Relaxed structures: MoNi2

Films of MoNi2 with (110) faces were cut to different thicknesses. Each has the bulk's composition, and bare surfaces. Indices refer to the conventional cell of the ordered crystal (Immm). On the cubic axes of the simpler crystal in which Ni and Mo aren't told apart, (110) is of the type {111}. The in-plane lattice was held at the bulk's, and all atoms relaxed.

The (110) surface of MoNi2 (Immm), 4.2 Å film, relaxed in PBEsol (VASP):
6
Lattice="4.4096 -0.0009 0 -2.1674 3.8401 0 0 0 15.1043" pbc="T T F"
Ni 2.958 0.063 6.551
Mo 0.781 1.337 6.573
Ni -1.399 2.607 6.551
Mo 1.498 2.564 8.531
Ni 3.677 1.294 8.553
Ni -0.68 3.838 8.553

The (110) surface of MoNi2 (Immm), 6.3 Å film, relaxed in PBEsol (VASP):
9
Lattice="4.4096 -0.0009 0 -2.1674 3.8401 0 0 0 17.2085" pbc="T T F"
Ni 2.926 0.013 6.546
Ni -1.426 2.555 6.546
Mo 0.736 1.261 6.564
Ni 1.493 0.041 8.604
Ni -0.698 1.321 8.604
Mo 1.519 2.601 8.604
Mo 0.059 0.101 10.644
Ni 2.279 1.348 10.663
Ni 0.054 2.648 10.663

The (110) surface of MoNi2 (Immm), 8.4 Å film, relaxed in PBEsol (VASP):
12
Lattice="4.4096 -0.0009 0 -2.1674 3.8401 0 0 0 19.3128" pbc="T T F"
Mo 0.758 1.298 6.548
Ni 2.942 0.062 6.562
Ni -1.392 2.593 6.562
Ni 1.498 0.025 8.619
Ni -0.714 1.317 8.619
Mo 1.501 2.57 8.551
Ni 2.269 1.345 10.694
Ni 0.057 2.637 10.694
Mo 0.054 0.093 10.762
Ni 2.947 0.07 12.751
Mo 0.797 1.365 12.765
Ni -1.387 2.601 12.751

The (110) surface of MoNi2 (Immm), 10.5 Å film, relaxed in PBEsol (VASP):
15
Lattice="4.4096 -0.0009 0 -2.1674 3.8401 0 0 0 21.417" pbc="T T F"
Ni 2.937 0.043 6.55
Mo 0.744 1.274 6.549
Ni -1.405 2.579 6.55
Ni 1.497 0.034 8.613
Ni -0.706 1.32 8.613
Mo 1.513 2.59 8.563
Mo 0.036 0.062 10.709
Ni 2.27 1.332 10.709
Ni 0.044 2.631 10.709
Ni 2.985 0.089 12.804
Ni -1.389 2.644 12.804
Mo 0.802 1.373 12.854
Ni 1.545 0.08 14.868
Ni -0.69 1.385 14.868
Mo 1.571 2.689 14.868
